Relaxed structures: Ta2TiSi3C6

In Ta2TiSi3C6, every Si atom was replaced by Ge or Nb. Each began in the structure of Ta2TiSi3C6, and the atoms and the lattice relaxed within its symmetry.

Ta2TiGe3C6 (P3m1), relaxed in PBEsol:
{"group": "P3m1", "cell": {"a": 3.276, "c": 16.54}, "sites": [["C", "1a", 0, 0, 0.2172], ["C", "1a", 0, 0, 0.5362], ["C", "1b", "1/3", "2/3", 0.3769], ["C", "1b", "1/3", "2/3", 0.8769], ["C", "1c", "2/3", "1/3", 0.0388], ["C", "1c", "2/3", "1/3", 0.7021], ["Ge", "1a", 0, 0, 0.3404], ["Ge", "1b", "1/3", "2/3", 0.5009], ["Ge", "1b", "1/3", "2/3", 0.9997], ["Ta", "1c", "2/3", "1/3", 0.1679], ["Ta", "1c", "2/3", "1/3", 0.8258], ["Ti", "1a", 0, 0, 0.6633]]}

Ta2TiNb3C6 (P3m1), relaxed in PBEsol:
{"group": "P3m1", "cell": {"a": 3.397, "c": 16.337}, "sites": [["C", "1a", 0, 0, 0.2081], ["C", "1a", 0, 0, 0.5432], ["C", "1b", "1/3", "2/3", 0.3759], ["C", "1b", "1/3", "2/3", 0.8708], ["C", "1c", "2/3", "1/3", 0.0404], ["C", "1c", "2/3", "1/3", 0.7051], ["Nb", "1a", 0, 0, 0.3365], ["Nb", "1b", "1/3", "2/3", 0.5012], ["Nb", "1b", "1/3", "2/3", 0.9971], ["Ta", "1c", "2/3", "1/3", 0.1674], ["Ta", "1c", "2/3", "1/3", 0.83], ["Ti", "1a", 0, 0, 0.6705]]}

Ta2TiGe3C6 (P3m1), held on the lattice of Ta2TiSi3C6, relaxed in r2SCAN:
{"group": "P3m1", "cell": {"a": 3.209, "c": 16.229}, "sites": [["C", "1a", 0, 0, 0.219], ["C", "1a", 0, 0, 0.5349], ["C", "1b", "1/3", "2/3", 0.3771], ["C", "1b", "1/3", "2/3", 0.8788], ["C", "1c", "2/3", "1/3", 0.0381], ["C", "1c", "2/3", "1/3", 0.7014], ["Ge", "1a", 0, 0, 0.3408], ["Ge", "1b", "1/3", "2/3", 0.0001], ["Ge", "1b", "1/3", "2/3", 0.5002], ["Ta", "1c", "2/3", "1/3", 0.1681], ["Ta", "1c", "2/3", "1/3", 0.8259], ["Ti", "1a", 0, 0, 0.6619]]}

Ta2TiGe3C6 (P3m1), held on the lattice of Ta2TiSi3C6, relaxed in PBEsol:
{"group": "P3m1", "cell": {"a": 3.196, "c": 16.195}, "sites": [["C", "1a", 0, 0, 0.2192], ["C", "1a", 0, 0, 0.5353], ["C", "1b", "1/3", "2/3", 0.3775], ["C", "1b", "1/3", "2/3", 0.8786], ["C", "1c", "2/3", "1/3", 0.0383], ["C", "1c", "2/3", "1/3", 0.7007], ["Ge", "1a", 0, 0, 0.3411], ["Ge", "1b", "1/3", "2/3", 0.0001], ["Ge", "1b", "1/3", "2/3", 0.5007], ["Ta", "1c", "2/3", "1/3", 0.1679], ["Ta", "1c", "2/3", "1/3", 0.8251], ["Ti", "1a", 0, 0, 0.6617]]}
